Relaxed structures: GeSi3O8

One point defect at a time was put into GeSi3O8: O vacancy (site 3 of 4); Si vacancy (site 1 of 2); Ge vacancy. The perfect cell has 48 atoms. Its lattice was held, and the atoms relaxed.

GeSi3O8 (P2/m), relaxed in PBEsol (VASP):
{"group": "P2/m", "cell": {"a": 4.248, "b": 2.734, "c": 8.518, "beta": 90.26}, "sites": [["Ge", "1c", 0, 0, 0.5], ["O", "2m", 0.3044, 0, 0.8515], ["O", "2m", 0.314, 0, 0.3377], ["O", "2n", 0.1932, 0.5, 0.0951], ["O", "2n", 0.2051, 0.5, 0.6033], ["Si", "1a", 0, 0, 0], ["Si", "2n", 0.4999, 0.5, 0.243]]}

A neutral O vacancy (site 3 of 4) in GeSi3O8 (P2/m), 48-atom cell, relaxed in PBEsol (VASP):
47
Lattice="-4.2475 5.4678 -0.0098 -4.2475 -5.4678 -0.0098 -4.2278 0 8.5082" pbc="T T T"
Si -8.467 0 0.005
Si -4.255 0 -0.006
O -5.087 -4.116 0.774
O -5.071 -1.367 0.802
O -5.071 1.367 0.802
O -5.087 4.116 0.774
O -2.958 -2.739 1.25
O -2.958 2.739 1.25
O -7.197 0 1.251
O -2.964 0 1.268
Si -6.362 -1.372 2.063
Si -2.13 -1.368 2.065
Si -6.362 1.372 2.063
Si -2.13 1.368 2.065
O -9.824 0 2.844
O -5.572 -2.738 2.858
O -5.575 0 2.868
O -5.572 2.738 2.858
O -7.619 -1.371 3.35
O -3.367 -1.37 3.372
O -7.619 1.371 3.35
O -3.367 1.37 3.372
Ge -8.498 0 4.222
Ge -4.231 0 4.248
Ge -8.468 -2.731 4.259
Ge -8.468 2.731 4.259
O -9.363 -1.371 5.108
O -5.086 -1.357 5.145
O -9.363 1.371 5.108
O -5.086 1.357 5.145
O -7.138 -2.713 5.637
O -7.166 0 5.598
O -2.891 0 5.626
O -7.138 2.713 5.637
Si -10.601 -1.374 6.413
Si -10.601 1.374 6.413
Si -6.334 -1.311 6.458
Si -6.334 1.311 6.458
O -9.768 -2.723 7.239
O -9.776 0 7.231
O -9.768 2.723 7.239
O -7.678 -4.112 7.673
O -7.652 -1.353 7.702
O -7.652 1.353 7.702
O -7.678 4.112 7.673
Si -8.484 -2.73 8.49
Si -8.484 2.73 8.49

A neutral Si vacancy (site 1 of 2) in GeSi3O8 (P2/m), 48-atom cell, spin-polarized, relaxed in PBEsol (VASP):
47
Lattice="-4.2475 5.4678 -0.0098 -4.2475 -5.4678 -0.0098 -4.2278 0 8.5082" pbc="T T T"
O -5.073 -4.101 0.789
O -5.058 -1.342 0.823
O -5.107 1.367 0.843
O -5.058 4.076 0.823
O -7.219 -0.005 1.247
O -2.946 0.003 1.247
O -2.946 2.731 1.247
O -2.971 -2.729 1.257
Si -6.372 -1.367 2.059
Si -2.124 -1.367 2.069
Si -6.384 1.367 2.067
Si -2.105 1.367 2.057
O -9.807 -0.004 2.843
O -5.56 -2.729 2.853
O -5.593 -0.005 2.869
O -5.593 2.739 2.869
O -7.635 -1.393 3.331
O -3.387 -1.341 3.34
O -3.335 1.367 3.329
O -7.621 1.367 3.351
Ge -8.465 -0.006 4.247
Ge -8.465 2.739 4.247
Ge -4.231 0.028 4.269
Ge -4.231 2.706 4.269
O -9.376 -1.375 5.1
O -5.128 -1.359 5.11
O -9.347 1.367 5.106
O -5.101 1.367 5.093
O -7.137 -2.747 5.633
O -7.2 -0.137 5.579
O -2.89 0.013 5.643
O -7.2 2.871 5.579
Si -10.596 -1.406 6.427
Si -6.349 -1.328 6.437
Si -10.597 1.367 6.42
O -9.771 0.019 7.234
O -9.771 2.715 7.234
O -9.7 -2.571 7.281
O -5.453 -0.163 7.291
O -7.661 -4.101 7.693
O -7.629 -1.348 7.71
O -7.698 1.367 7.735
O -7.629 4.082 7.71
Si -8.484 -2.73 8.486
Si -8.48 0.031 8.488
Si -4.237 -0.004 8.495
Si -8.48 2.703 8.488

A neutral Ge vacancy in GeSi3O8 (P2/m), 48-atom cell, spin-polarized, relaxed in PBEsol (VASP):
{"group": "C2/m", "cell": {"a": 8.495, "b": 10.936, "c": 9.501, "beta": 116.29}, "sites": [["Ge", "2d", 0, 0.5, 0.5], ["Ge", "4h", 0, 0.2358, 0.5], ["O", "4i", 0.0225, 0, 0.8552], ["O", "4i", 0.0302, 0.5, 0.8549], ["O", "4i", 0.2364, 0.5, 0.6646], ["O", "4i", 0.245, 0, 0.6648], ["O", "8j", 0.0239, 0.2517, 0.8541], ["O", "8j", 0.0499, 0.3728, 0.3974], ["O", "8j", 0.0523, 0.1239, 0.389], ["O", "8j", 0.2, 0.126, 0.0953], ["O", "8j", 0.2023, 0.3756, 0.0963], ["O", "8j", 0.2371, 0.2475, 0.6628], ["Si", "4e", 0.25, 0.25, 0], ["Si", "4i", 0.2473, 0, 0.9989], ["Si", "8j", 0.1204, 0.3771, 0.245], ["Si", "8j", 0.121, 0.1255, 0.2446]]}
